Relaxed structures: Ag8Zn4Sn4S4Te11I

A second I atom was put on Te sites at different distances from the first, in I-doped Ag2ZnSnSTe3. All runs used one cell of 32 atoms, in which the atoms and the lattice relaxed.

Ag8Zn4Sn4S4Te11I (P1), relaxed in r2SCAN:
32
Lattice="0.0107 8.7998 0.0067 -8.4736 -4.4055 6.4329 8.5088 -4.3847 6.4017" pbc="T T T"
Ag 0.023 6.817 0.016
Te -0.092 4.384 1.355
S 0.012 0.007 1.578
Zn 1.976 0.202 2.822
Sn 2.265 4.326 2.979
Zn -2.224 4.387 2.956
Sn -2.011 0.003 3.052
Te -2.02 -2.319 4.609
I 2.129 -1.916 4.616
Te -2.127 2.306 4.621
Te 2.137 2.042 4.662
Ag 8.437 -2.416 6.356
Ag -4.144 -2.003 6.368
Ag -4.217 1.939 6.433
Ag 4.308 1.959 6.396
Ag 0.009 2.461 6.392
Ag -0.134 -2.379 6.647
Ag 4.442 -1.972 6.647
Te -4.285 -4.415 7.782
Te 4.184 -4.441 7.832
Te -0.028 0.074 7.859
S -4.124 -0.046 7.973
S 0.039 -4.437 8.061
S 4.305 0.063 8.075
Zn 1.989 -4.412 9.41
Zn -2.242 -0.027 9.368
Sn -2.03 -4.406 9.478
Sn 2.253 0.012 9.494
Te -2.199 -6.725 11.035
Te 2.15 -2.302 11.043
Te -2.08 -2.097 11.038
Te 2.142 -6.501 11.076

Ag8Zn4Sn4S4Te11I (P1), relaxed in PBEsol:
32
Lattice="0.0054 8.7518 0.0037 -8.4503 -4.3784 6.2668 8.4972 -4.3679 6.2448" pbc="T T T"
Ag 0.009 6.777 0.01
Te -0.099 4.37 1.303
S 0.025 0.004 1.493
Zn 1.968 0.18 2.746
Sn 2.269 4.272 2.889
Zn -2.233 4.37 2.88
Sn -2.006 0.01 2.976
Te -2.021 -2.314 4.53
I 2.132 -1.945 4.514
Te -2.124 2.316 4.54
Te 2.127 2.007 4.584
Ag 8.434 -2.397 6.218
Ag -4.147 -2.001 6.218
Ag 4.289 1.954 6.247
Ag 0.004 2.432 6.243
Ag -4.213 1.942 6.269
Ag -0.07 -2.356 6.449
Ag 4.379 -1.979 6.456
Te -4.276 -4.393 7.563
Te 4.168 -4.42 7.613
Te -0.034 0.066 7.64
S -4.088 -0.037 7.729
S 0.07 -4.401 7.803
S 4.319 0.046 7.823
Zn -2.23 -0.017 9.137
Sn -2.001 -4.374 9.236
Zn 1.985 -4.389 9.168
Sn 2.262 0.009 9.255
Te -2.172 -6.693 10.796
Te 2.145 -6.449 10.834
Te 2.149 -2.309 10.801
Te -2.078 -2.065 10.798

Ag8Zn4Sn4S4Te11I (P1), relaxed in r2SCAN+D3(BJ):
32
Lattice="0.0107 8.7435 0.0085 -8.4109 -4.376 6.3946 8.4441 -4.3552 6.3613" pbc="T T T"
Ag 0.03 6.775 0.026
Te -0.088 4.35 1.344
S 0.009 0.007 1.567
Zn 1.963 0.208 2.8
Zn -2.204 4.357 2.936
Sn -2.005 0.002 3.035
Sn 2.245 4.309 2.977
Te -1.995 -2.311 4.58
I 2.111 -1.882 4.6
Te 2.123 2.028 4.64
Te -2.119 2.294 4.596
Ag 8.367 -2.408 6.312
Ag -4.105 -1.988 6.325
Ag 0.005 2.459 6.349
Ag -4.19 1.917 6.404
Ag 4.284 1.94 6.356
Ag -0.113 -2.361 6.605
Ag 4.388 -1.954 6.601
Te -4.257 -4.388 7.726
Te 4.143 -4.415 7.772
Te -0.032 0.083 7.805
S -4.096 -0.053 7.928
S 0.04 -4.406 8.008
S 4.272 0.065 8.026
Zn -2.223 -0.026 9.312
Sn -2.019 -4.376 9.421
Zn 1.975 -4.384 9.35
Sn 2.231 0.015 9.441
Te -2.193 -6.685 10.969
Te 2.124 -6.453 11.014
Te 2.133 -2.291 10.977
Te -2.057 -2.078 10.974

Ag4Zn2Sn2S2Te5I (P1), close pair, relaxed in r2SCAN:
32
Lattice="-0.0547 8.7692 0.0618 -8.3312 -4.2879 6.5712 8.3722 -4.3954 6.4564" pbc="T T T"
Te -0.142 4.234 1.252
S 0.031 -0.014 1.665
Sn 2.29 5.089 2.658
Zn 1.963 0.241 2.97
Zn -2.115 4.322 2.959
Sn -1.952 -0.053 3.165
I 2.066 2.604 4.472
Te -1.824 -2.413 4.629
Te -2.063 2.265 4.699
I 2.051 -1.19 5.165
Ag -3.949 -2.14 6.36
Ag -4.144 1.93 6.551
Ag 4.236 1.931 6.59
Ag 8.247 2.363 6.56
Ag -0.06 2.468 6.603
Ag 4.383 -2.006 6.814
Ag -0.256 -2.324 6.922
S -4.043 -0.163 7.934
Te 4.11 -4.458 8.007
Te -4.254 -4.414 7.961
Te -0.097 0.137 8.102
S 0.008 -4.41 8.264
S 4.208 0.045 8.262
Zn -2.354 -0.026 9.492
Zn 1.947 -4.388 9.641
Sn -2.049 -4.415 9.692
Sn 2.186 0.015 9.697
Te -2.317 -6.756 11.182
Te -2.173 -2.082 11.21
Te 2.109 -6.507 11.261
Te 2.033 -2.268 11.273
Ag -0.128 -6.885 12.889

Ag4Zn2Sn2S2Te5I (P1), close pair, relaxed in PBEsol:
32
Lattice="-0.0856 8.7204 0.0705 -8.3189 -4.2268 6.3908 8.3758 -4.3927 6.2603" pbc="T T T"
Ag -0.134 6.725 0.153
Te -0.071 4.236 1.269
S 0.012 0.01 1.569
Sn 2.432 5.069 2.588
Zn 1.924 0.22 2.879
Zn -2.127 4.337 2.865
Sn -1.979 -0.024 3.087
I 2.05 2.502 4.392
Te 6.012 -2.491 4.527
Te -1.862 -2.398 4.539
Te -2.124 2.314 4.61
I 1.985 -1.343 4.99
Ag -4.006 -2.166 6.173
Ag -4.199 1.92 6.398
Ag 4.136 1.983 6.364
Ag -0.068 2.471 6.385
Ag 4.29 -1.979 6.591
Ag -0.238 -2.299 6.742
Te -4.274 -4.403 7.729
Te 4.075 -4.409 7.745
S -3.939 -0.187 7.66
Te -0.083 0.157 7.834
S 4.236 0.077 7.936
S 0.028 -4.382 7.975
Zn -2.292 -0.014 9.247
Sn -2.028 -4.37 9.428
Zn 1.938 -4.344 9.355
Sn 2.217 0.032 9.403
Te 2.088 -6.445 10.962
Te 2.004 -2.249 10.989
Te -2.148 -2.031 10.96
Ag -0.121 -6.763 12.542

Ag4Zn2Sn2S2Te5I (P1), close pair, relaxed in r2SCAN+D3(BJ):
32
Lattice="-0.041 8.6798 0.0473 -8.2371 -4.2674 6.5695 8.2605 -4.3489 6.4495" pbc="T T T"
Te -0.164 4.166 1.197
S 0.047 -0.013 1.667
Sn 2.196 5.129 2.607
Zn -2.084 4.237 2.94
Zn 1.964 0.293 2.963
Sn -1.924 -0.088 3.16
I 2.038 2.682 4.442
Te 5.895 -2.458 4.617
Te -1.71 -2.435 4.611
Te -2.022 2.216 4.689
I 2.044 -1.055 5.192
Ag -3.806 -2.112 6.331
Ag 4.116 1.834 6.524
Ag -4.07 1.906 6.536
Ag 8.13 2.357 6.541
Ag 0.004 2.432 6.558
Ag 4.312 -2.032 6.847
Ag -0.251 -2.312 6.961
Te -4.197 -4.36 7.94
S -4.053 -0.172 7.928
Te 4.044 -4.478 7.996
Te -0.129 0.145 8.104
S 0.013 -4.402 8.265
S 4.137 0.024 8.262
Zn -2.377 -0.052 9.482
Zn 1.926 -4.376 9.646
Sn -2.031 -4.405 9.69
Sn 2.136 -0.008 9.7
Te -2.171 -2.084 11.197
Te 2.104 -6.459 11.282
Te 1.997 -2.276 11.268
Ag -0.144 -6.899 12.84

Ag4Zn2Sn2S2Te5I (P1), middle pair, relaxed in r2SCAN:
32
Lattice="0.0375 8.686 0.0047 -8.7596 -4.3766 6.3588 8.785 -4.3024 6.3499" pbc="T T T"
Te -0.006 4.354 1.444
S 0.383 0.018 1.489
Sn -1.998 -0.029 2.44
Zn 2.258 0.179 2.724
Sn 2.381 4.193 2.857
Zn -2.283 4.351 3.199
I 2.245 -2.06 4.423
Te -1.973 -2.118 4.508
Te -2.116 2.096 4.475
Te 2.157 2.031 4.601
Te 6.54 -2.29 4.751
Ag -4.113 -1.897 6.217
Ag 4.368 1.777 6.242
Ag -8.688 -2.381 6.319
Ag -4.2 1.865 6.27
Ag -0.098 2.399 6.312
Ag -8.626 2.341 6.351
Ag 4.588 -1.775 6.597
Ag -0.339 -2.421 6.671
I 3.448 -4.267 7.44
Te -4.293 -4.349 7.684
Te 0.009 0.042 7.842
S -4.227 -0.029 7.99
S -0.188 -4.45 8.127
S 4.492 0.143 8.137
Zn 1.729 -4.322 9.44
Zn -2.279 -0.03 9.368
Sn 2.35 0.052 9.435
Sn -2.212 -4.374 9.512
Te 2.304 -6.356 11.029
Te 2.297 -2.261 10.99
Te -2.138 -2.072 11.098

Ag4Zn2Sn2S2Te5I (P1), middle pair, relaxed in PBEsol:
32
Lattice="0.0188 8.6648 -0.0006 -8.7499 -4.3508 6.1269 8.804 -4.3146 6.1319" pbc="T T T"
S 0.443 0.001 1.413
Te -0.041 4.339 1.413
Sn -1.975 -0.029 2.265
Zn 2.284 0.166 2.687
Sn 2.381 4.179 2.79
Zn -2.328 4.336 3.073
Te -2.057 -2.097 4.349
Te -2.144 2.075 4.31
I 2.197 -2.034 4.402
Te 2.173 2.01 4.531
Te 6.576 -2.293 4.618
Ag -4.188 -1.917 6.027
Ag 4.415 1.804 6.049
Ag -4.225 1.875 6.048
Ag -8.702 -2.357 6.137
Ag -8.638 2.32 6.139
Ag -0.1 2.359 6.068
Ag -0.215 -2.389 6.309
Ag 4.496 -1.789 6.266
I 3.616 -4.29 7.247
Te -4.293 -4.35 7.39
Te -0.013 0.026 7.521
S -0.123 -4.41 7.717
S -4.213 -0.02 7.659
S 4.497 0.092 7.804
Zn -2.276 -0.013 9.017
Sn -2.144 -4.343 9.145
Zn 1.738 -4.324 9.079
Sn 2.343 0.038 9.093
Te 2.305 -2.288 10.633
Te 2.289 -6.334 10.678
Te -2.102 -2.035 10.736

Ag4Zn2Sn2S2Te5I (P1), middle pair, relaxed in r2SCAN+D3(BJ):
32
Lattice="0.0383 8.6218 0.0027 -8.6832 -4.3468 6.3189 8.7196 -4.2709 6.327" pbc="T T T"
Te -0.021 4.32 1.432
S 0.364 0.016 1.467
Sn -2.007 -0.048 2.42
Zn 2.228 0.171 2.703
Sn 2.349 4.161 2.856
Zn -2.248 4.316 3.176
I 2.223 -2.025 4.409
Te -2.092 2.07 4.446
Te -1.928 -2.108 4.494
Te 2.137 1.999 4.584
Te 6.479 -2.281 4.739
Ag -4.054 -1.871 6.19
Ag 4.34 1.772 6.22
Ag -4.142 1.841 6.254
Ag -8.532 2.311 6.293
Ag -0.093 2.396 6.282
Ag -0.273 -2.42 6.629
Ag 4.545 -1.759 6.583
I 3.37 -4.23 7.358
Te -4.259 -4.315 7.629
Te 0.024 0.04 7.795
S -4.187 -0.033 7.957
S -0.189 -4.427 8.097
S 4.475 0.156 8.108
Zn -2.242 -0.033 9.313
Zn 1.719 -4.295 9.401
Sn 2.341 0.055 9.397
Sn -2.208 -4.342 9.473
Te 2.318 -2.253 10.935
Te 2.316 -6.301 10.986
Te -2.106 -2.049 11.046
Ag 0.106 -6.634 12.586

Ag4Zn2Sn2S2Te5I (P1), far pair, relaxed in r2SCAN:
32
Lattice="0.0175 8.7636 0.1432 -8.3912 -4.2969 6.5175 8.3779 -4.2641 6.4288" pbc="T T T"
Ag 0.277 6.805 0.58
Te -0.195 4.218 1.292
S 0.091 0.13 1.756
Sn 2.28 5.017 2.795
Zn -2.132 4.328 3.022
Zn 2.001 0.499 3.131
Sn -1.93 0.012 3.215
Te -1.835 -2.392 4.603
Te 2.209 2.668 4.554
Te -2.102 2.305 4.78
I 2.056 -1.308 5.118
Ag -3.936 -2.129 6.355
Ag 0.18 2.583 6.402
Ag -4.259 1.938 6.52
Ag 3.82 2.103 6.672
Ag 4.336 -1.84 6.821
Ag -0.247 -2.239 6.888
Te -4.35 -4.416 7.898
S -4.063 -0.149 7.918
Te 4.163 -4.3 8
Te -0.066 0.258 8.016
S 0.046 -4.38 8.151
S 4.204 0.205 8.274
Zn -2.326 0.169 9.333
Sn -2.054 -4.58 9.432
Zn 1.962 -4.285 9.593
Sn 2.17 0.135 9.692
I -2.131 -2.207 11.015
Te -2.376 -6.762 11.135
Te 2.107 -6.398 11.209
Te 1.909 -2.157 11.252
Ag -0.156 -6.74 12.782

Ag4Zn2Sn2S2Te5I (P1), far pair, relaxed in PBEsol:
32
Lattice="0.0065 8.8303 0.0218 -8.462 -4.4055 6.2888 8.484 -4.3932 6.2348" pbc="T T T"
Ag 0.108 6.825 0.235
Te -0.164 4.357 1.305
S 0.024 0.052 1.54
Zn 1.989 0.198 2.766
Zn -2.244 4.384 2.925
Sn 2.272 4.381 2.873
Sn -2.005 0.01 3.024
Te -2.001 -2.35 4.53
I 2.104 -1.894 4.542
Te 2.221 2.067 4.554
Te -2.128 2.323 4.588
Ag -4.125 -2.047 6.215
Ag -4.29 1.981 6.243
Ag 0.079 2.437 6.195
Ag 4.312 -1.97 6.436
Ag 4.19 2.038 6.443
Ag -0.085 -2.387 6.493
Te -4.335 -4.437 7.546
Te -0.045 0.073 7.616
S 0.135 -4.473 7.744
Te 4.15 -4.387 7.672
S -4.1 -0.037 7.67
S 4.297 0.028 7.855
Zn -2.262 0.184 9.025
Sn -1.982 -4.493 9.196
Zn 1.965 -4.443 9.186
Sn 2.221 0.012 9.284
Te -2.219 -6.815 10.847
Te 2.133 -6.509 10.838
Te 2.02 -2.329 10.817
I -2.115 -1.91 10.805
Ag -0.027 -6.833 12.469

Ag4Zn2Sn2S2Te5I (P1), far pair, relaxed in r2SCAN+D3(BJ):
32
Lattice="0.0304 8.6726 0.1484 -8.3057 -4.2606 6.4953 8.2804 -4.2032 6.4078" pbc="T T T"
Ag 0.249 6.753 0.564
Te -0.199 4.162 1.25
S 0.098 0.141 1.758
Sn 2.228 5.045 2.755
Zn -2.096 4.264 3.004
Zn 1.999 0.539 3.118
Sn -1.904 0.003 3.218
Te 2.188 2.714 4.517
Te 5.915 -2.464 4.616
Te -1.753 -2.399 4.577
Te -2.073 2.281 4.778
I 2.039 -1.237 5.118
Ag -3.828 -2.118 6.322
Ag 0.205 2.582 6.38
Ag -4.213 1.904 6.5
Ag 3.768 2.089 6.624
Ag 4.29 -1.809 6.821
Ag -0.244 -2.209 6.899
Te -4.312 -4.376 7.87
S -4.052 -0.17 7.899
Te 4.114 -4.259 7.978
Te -0.085 0.281 8
S 0.051 -4.343 8.137
S 4.156 0.23 8.25
Zn -2.329 0.13 9.323
Sn -2.04 -4.558 9.412
Zn 1.945 -4.238 9.573
Sn 2.139 0.147 9.668
I -2.121 -2.197 11.003
Te 2.101 -6.324 11.193
Te 1.872 -2.131 11.219
Ag -0.168 -6.705 12.711

Ag2ZnSnSTe3 (P1), relaxed in r2SCAN:
32
Lattice="-0.0001 8.7227 -0.0003 -8.4501 -4.3615 6.4192 8.5012 -4.3616 6.3953" pbc="T T T"
Te -0.032 4.361 1.395
S 0.052 -0.001 1.621
Sn -1.993 0.001 3.038
Zn 2.008 0 2.957
Zn -2.23 4.361 2.963
Sn 2.245 4.362 3.032
Te -2.124 -2.276 4.624
Te 2.113 -2.085 4.619
Te 2.114 2.085 4.617
Te -2.124 2.276 4.625
Ag 0.003 -2.417 6.416
Ag 8.478 -2.417 6.404
Ag -4.234 -1.944 6.42
Ag 4.241 -1.944 6.408
Ag -4.235 1.944 6.422
Ag 4.241 1.944 6.41
Ag 0.003 2.417 6.414
Ag 8.479 2.417 6.402
Te -4.244 -4.362 7.809
Te 4.232 -4.362 7.797
Te -0.006 -0.001 7.803
S 0.078 -4.363 8.028
S -4.16 -0.002 8.034
S 4.315 -0.002 8.022
Sn -1.967 -4.361 9.445
Zn 2.034 -4.362 9.364
Zn -2.204 0 9.37
Sn 2.271 0 9.439
Te -2.098 -6.638 11.031
Te 2.139 -6.447 11.026
Te 2.14 -2.277 11.025
Te -2.099 -2.085 11.032

Ag2ZnSnSTe3 (P1), relaxed in PBEsol:
32
Lattice="-0.0005 8.6833 -0.0007 -8.4109 -4.3417 6.266 8.4752 -4.3427 6.2597" pbc="T T T"
Ag -0.014 1.946 0.013
Ag -0.013 6.735 0.007
Te -0.052 4.341 1.342
S 0.064 -0.003 1.536
Zn 1.986 0.001 2.881
Zn -2.235 4.342 2.882
Sn -1.984 0.002 2.97
Sn 2.237 4.344 2.968
Te -2.104 -2.29 4.553
Te 2.114 -2.05 4.553
Te 2.117 2.051 4.551
Te -2.108 2.292 4.554
Ag 0.019 -2.396 6.276
Ag -4.202 -1.948 6.272
Ag 4.241 -1.949 6.269
Ag -4.204 1.946 6.277
Ag 4.24 1.945 6.274
Ag 0.019 2.393 6.27
Te -4.241 -4.343 7.607
Te 4.202 -4.343 7.604
Te -0.02 -0.001 7.605
S 0.097 -4.346 7.799
S -4.125 -0.004 7.8
S 4.318 -0.004 7.797
Zn 2.018 -4.342 9.144
Zn -2.203 0 9.145
Sn -1.952 -4.34 9.233
Sn 2.269 0.001 9.231
Te -2.072 -6.632 10.815
Te 2.147 -6.392 10.816
Te 2.149 -2.291 10.814
Te -2.075 -2.05 10.817

Ag2ZnSnSTe3 (P1), relaxed in r2SCAN+D3(BJ):
32
Lattice="-0.0001 8.6657 -0.0001 -8.391 -4.3328 6.3805 8.4422 -4.333 6.3573" pbc="T T T"
Te -0.03 4.332 1.379
S 0.058 -0.001 1.612
Zn 2.005 0 2.936
Zn -2.203 4.333 2.942
Sn -1.978 0.001 3.022
Sn 2.23 4.334 3.017
Te -2.113 -2.266 4.599
Te 2.095 -2.067 4.594
Te 2.096 2.067 4.593
Te -2.113 2.266 4.6
Ag -0.002 -2.409 6.379
Ag 8.414 -2.409 6.367
Ag -4.21 -1.924 6.383
Ag 4.207 -1.924 6.371
Ag -4.211 1.924 6.384
Ag 4.206 1.924 6.373
Ag -0.001 2.409 6.377
Ag 8.415 2.409 6.365
Te 4.204 -4.333 7.742
Te -0.005 0 7.748
Te -4.213 -4.333 7.753
S 0.084 -4.334 7.981
S -4.125 -0.001 7.987
S 4.292 -0.001 7.975
Zn 2.031 -4.333 9.305
Zn -2.178 0 9.311
Sn -1.953 -4.332 9.391
Sn 2.255 0.001 9.385
Te -2.087 -6.599 10.968
Te 2.121 -6.4 10.963
Te 2.121 -2.266 10.962
Te -2.088 -2.067 10.969
